Crystal record: Ti3VSi8 (Amm2)

The starting structure is that of TiSi2 (Cmcm), with 1/4 of the Ti replaced by V in one ordered arrangement.

How was it computed?
VASP relaxed the cell in r2SCAN, with PBE PAW potentials (Si, Ti_sv, V_sv), a 500 eV cutoff, Gaussian smearing of 0.1 eV. A copy was also relaxed with LDA (VASP) and the machine-learned potential PET-OMat-S.

Computing times, on virtual CPUs of a shared server
Method | k-points | One run
r2SCAN (VASP) | 9×9×4 | not given
r2SCAN (GPAW) | 9×9×4 | 8.2 min on 8 CPUs
LDA (VASP) | 9×9×4 | not given
SCAN (VASP) | 9×9×4 | not given
PET-OMat-S | n/a | under 1 s on 1 CPU
One run is the wall time to compute the 12-atom cell from scratch, at fixed geometry with those k-points, plus any analysis of its bands, orbitals and charges, which differs between methods.

The density of states is a broadened average over interpolated bands, and can be 20% or more from the value at the Fermi level itself. The k-mesh alone can make changes of about 3% in the density of states, so its trend here is hardly resolved.

Where are the atoms?
{"space_group": "Amm2 (No. 38)", "abc_angstrom": [7.112, 3.497, 13.355], "angles": [90, 90, 90], "sites": [["Si", "2b", 0.5, 0, 0.5562], ["Si", "4c", 0.2452, 0, 0.4395], ["Si", "2b", 0.5, 0, 0.2504], ["Si", "4c", 0.2488, 0, 0.7518], ["Si", "2a", 0, 0, 0.5599], ["Si", "2a", 0, 0, 0.2516], ["Ti", "2b", 0.5, 0, 0.8981], ["Ti", "4c", 0.2481, 0, 0.1037], ["V", "2a", 0, 0, 0.8939]]}

What does the calculation predict?
Formation energy (eV/atom): r2SCAN gives −0.470, LDA gives −0.596, PET-OMat-S gives −0.494
Volume per atom (Å³): r2SCAN gives 13.84, LDA gives 13.38, PET-OMat-S gives 14.05
Bulk modulus (GPa): PET-OMat-S gives 136
Density of states within 0.4 eV of E_F (states/eV per atom): r2SCAN gives 0.33, LDA gives 0.37

It has no band gap in r2SCAN, and the states at the Fermi level are mainly Ti d and V d.

What is known of its stability?
At 0 K, PET-OMat-S finds no imaginary vibration in a supercell of 48 atoms.